Relaxed structures: Ti3NbFe2

Films of Ti3NbFe2 with (110) faces were cut to different thicknesses. Each has the bulk's composition, and bare surfaces. Indices refer to the conventional cell of the ordered crystal (P4/mmm). The in-plane lattice was held at the bulk's, and all atoms relaxed.

The (110) surface of Ti3NbFe2 (P4/mmm), 4.1 Å film, relaxed in r2SCAN:
12
Lattice="9.86 0 0 0 4.1742 0 0 0 15.0748" pbc="T T F"
Ti 0 2.087 6.474
Ti 2.83 2.087 6.505
Ti 7.03 2.087 6.505
Fe 1.496 0 6.701
Nb 4.93 0 6.691
Fe 8.364 0 6.701
Fe 1.496 2.087 8.374
Nb 4.93 2.087 8.384
Fe 8.364 2.087 8.374
Ti 0 0 8.601
Ti 2.83 0 8.57
Ti 7.03 0 8.57

The (110) surface of Ti3NbFe2 (P4/mmm), 4.1 Å film, relaxed in PBEsol:
12
Lattice="9.732 0 0 0 4.1464 0 0 0 15.0748" pbc="T T F"
Ti 0 2.073 6.481
Ti 2.823 2.073 6.497
Ti 6.909 2.073 6.497
Fe 1.489 0 6.714
Nb 4.866 0 6.698
Fe 8.243 0 6.714
Fe 1.489 2.073 8.361
Nb 4.866 2.073 8.377
Fe 8.243 2.073 8.361
Ti 0 0 8.594
Ti 2.823 0 8.578
Ti 6.909 0 8.578

The (110) surface of Ti3NbFe2 (P4/mmm), 6.2 Å film, relaxed in r2SCAN:
18
Lattice="9.86 0 0 0 4.1742 0 0 0 17.1496" pbc="T T F"
Ti 0 2.087 6.428
Ti 2.836 2.087 6.487
Ti 7.024 2.087 6.487
Fe 1.491 0 6.646
Fe 8.369 0 6.646
Nb 4.93 0 6.733
Ti 0 0 8.575
Ti 2.854 0 8.575
Ti 7.006 0 8.575
Fe 1.465 2.087 8.575
Nb 4.93 2.087 8.575
Fe 8.395 2.087 8.575
Nb 4.93 0 10.417
Fe 1.491 0 10.504
Fe 8.369 0 10.504
Ti 0 2.087 10.721
Ti 2.836 2.087 10.663
Ti 7.024 2.087 10.663

The (110) surface of Ti3NbFe2 (P4/mmm), 6.2 Å film, relaxed in PBEsol:
18
Lattice="9.732 0 0 0 4.1464 0 0 0 17.1496" pbc="T T F"
Ti 0 2.073 6.445
Ti 2.817 2.073 6.495
Ti 6.915 2.073 6.495
Fe 1.479 0 6.658
Nb 4.866 0 6.737
Fe 8.253 0 6.658
Ti 0 0 8.575
Ti 2.833 0 8.575
Ti 6.899 0 8.575
Fe 1.456 2.073 8.575
Nb 4.866 2.073 8.575
Fe 8.276 2.073 8.575
Nb 4.866 0 10.413
Fe 1.479 0 10.491
Fe 8.253 0 10.491
Ti 0 2.073 10.704
Ti 2.817 2.073 10.655
Ti 6.915 2.073 10.655

The (110) surface of Ti3NbFe2 (P4/mmm), 8.3 Å film, relaxed in r2SCAN:
24
Lattice="9.86 0 0 0 4.1742 0 0 0 19.2244" pbc="T T F"
Ti 0 2.087 6.431
Ti 2.852 2.087 6.481
Ti 7.008 2.087 6.481
Fe 1.507 0 6.665
Nb 4.93 0 6.707
Fe 8.353 0 6.665
Ti 0 0 8.548
Fe 1.463 2.087 8.543
Fe 8.397 2.087 8.543
Ti 2.875 0 8.55
Ti 6.985 0 8.55
Nb 4.93 2.087 8.621
Nb 4.93 0 10.604
Fe 1.463 0 10.682
Fe 8.397 0 10.682
Ti 0 2.087 10.677
Ti 2.875 2.087 10.674
Ti 6.985 2.087 10.674
Nb 4.93 2.087 12.517
Fe 1.507 2.087 12.56
Fe 8.353 2.087 12.56
Ti 2.852 0 12.743
Ti 7.008 0 12.743
Ti 0 0 12.793

The (110) surface of Ti3NbFe2 (P4/mmm), 8.3 Å film, relaxed in PBEsol:
24
Lattice="9.732 0 0 0 4.1464 0 0 0 19.2244" pbc="T T F"
Ti 0 2.073 6.46
Ti 2.833 2.073 6.499
Ti 6.899 2.073 6.499
Fe 1.495 0 6.687
Nb 4.866 0 6.701
Fe 8.237 0 6.687
Fe 1.458 2.073 8.547
Fe 8.274 2.073 8.547
Ti 0 0 8.56
Ti 2.866 0 8.558
Ti 6.866 0 8.558
Nb 4.866 2.073 8.601
Nb 4.866 0 10.624
Fe 1.458 0 10.678
Fe 8.274 0 10.678
Ti 0 2.073 10.664
Ti 2.866 2.073 10.666
Ti 6.866 2.073 10.666
Fe 1.495 2.073 12.538
Nb 4.866 2.073 12.523
Fe 8.237 2.073 12.538
Ti 2.833 0 12.725
Ti 6.899 0 12.725
Ti 0 0 12.765

The (110) surface of Ti3NbFe2 (P4/mmm), 10.4 Å film, relaxed in r2SCAN:
30
Lattice="9.86 0 0 0 4.1742 0 0 0 21.2992" pbc="T T F"
Ti 0 2.087 6.405
Ti 2.819 2.087 6.446
Ti 7.041 2.087 6.446
Fe 1.504 0 6.67
Nb 4.93 0 6.655
Fe 8.356 0 6.67
Ti 0 0 8.548
Ti 2.892 0 8.544
Ti 6.968 0 8.544
Nb 4.93 2.087 8.514
Fe 1.472 2.087 8.562
Fe 8.388 2.087 8.562
Fe 1.487 0 10.65
Nb 4.93 0 10.65
Fe 8.373 0 10.65
Ti 0 2.087 10.65
Ti 2.935 2.087 10.65
Ti 6.925 2.087 10.65
Fe 1.472 2.087 12.737
Fe 8.388 2.087 12.737
Ti 0 0 12.751
Ti 2.892 0 12.755
Ti 6.968 0 12.755
Nb 4.93 2.087 12.785
Fe 1.504 0 14.63
Nb 4.93 0 14.644
Fe 8.356 0 14.63
Ti 0 2.087 14.895
Ti 2.819 2.087 14.853
Ti 7.041 2.087 14.853

The (110) surface of Ti3NbFe2 (P4/mmm), 10.4 Å film, relaxed in PBEsol:
30
Lattice="9.732 0 0 0 4.1464 0 0 0 21.2992" pbc="T T F"
Ti 0 2.073 6.441
Ti 2.808 2.073 6.481
Ti 6.924 2.073 6.481
Fe 1.492 0 6.693
Nb 4.866 0 6.674
Fe 8.24 0 6.693
Nb 4.866 2.073 8.534
Ti 0 0 8.567
Ti 2.873 0 8.565
Ti 6.859 0 8.565
Fe 1.464 2.073 8.571
Fe 8.268 2.073 8.571
Fe 1.473 0 10.65
Nb 4.866 0 10.65
Fe 8.259 0 10.65
Ti 0 2.073 10.65
Ti 2.91 2.073 10.65
Ti 6.822 2.073 10.65
Ti 0 0 12.733
Ti 2.873 0 12.734
Ti 6.859 0 12.734
Fe 1.464 2.073 12.729
Fe 8.268 2.073 12.729
Nb 4.866 2.073 12.765
Fe 1.492 0 14.606
Nb 4.866 0 14.625
Fe 8.24 0 14.606
Ti 2.808 2.073 14.818
Ti 6.924 2.073 14.818
Ti 0 2.073 14.858
